La2CoIr3B4C2 (P42/nnm)

La2CoIr3B4C2 was built from CeIr2B2C (I4/mmm) by replacing 25% of the Ir by Co in an ordered pattern, then replacing Ce by La, then rearranging the Co and Ir atoms into a pattern of space group P42/nnm.

VASP relaxed the cell in r2SCAN, with PBE PAW potentials (B, C, Co, La, Ir), a 520 eV cutoff, Gaussian smearing of 0.1 eV. A copy was also relaxed with PBEsol (VASP) and the machine-learned potential MACE-MPA-0.

Computing times, on virtual CPUs of a shared Intel Xeon server
Method | k-points | One run
r2SCAN (VASP) | 6×6×3 | not given
r2SCAN (GPAW) | 6×6×3 | 2.1 h on 8 CPUs
PBEsol (VASP) | 6×6×3 | not given
MACE-MPA-0 | n/a | 1 s on 1 CPU
One run is the wall time to compute the 24-atom cell from scratch, at fixed geometry with those k-points, plus any analysis of its bands, orbitals and charges, which differs between methods.

The properties listed below are for a state with no moment on Co. The formation energy's elemental references include diamond-cubic C. The density of states is a broadened average over interpolated bands, and can be 20% or more from the value at the Fermi level itself. The k-mesh alone can make changes of about 3% in the density of states, so its trend here is hardly resolved.

{"space_group": "P42/nnm (No. 134, origin choice 1)", "abc_angstrom": [5.418, 5.418, 10.454], "angles": [90, 90, 90], "sites": [["B", "8m", 0.2479, 0.2479, 0.1049], ["C", "4e", 0.25, 0.25, 0.25], ["La", "4f", 0.25, 0.25, 0.75], ["Co", "2a", 0, 0, 0], ["Ir", "4c", 0, 0.5, 0], ["Ir", "2b", 0, 0, 0.5]]}

Formation energy (eV/atom): r2SCAN gives −0.586, PBEsol gives −0.529, MACE-MPA-0 gives −0.549
Volume per atom (Å³): r2SCAN gives 12.78, PBEsol gives 12.52, MACE-MPA-0 gives 12.81
Bulk modulus (GPa): MACE-MPA-0 gives 177
Density of states within 0.4 eV of E_F (states/eV per atom): r2SCAN gives 0.53, PBEsol gives 0.54

It has no band gap in r2SCAN, and the states at the Fermi level are mainly Ir d and Co d.

At 0 K, MACE-MPA-0 finds no imaginary vibration at the zone centre. In r2SCAN another ordering, of space group P-4m2, lies 4 meV/atom lower.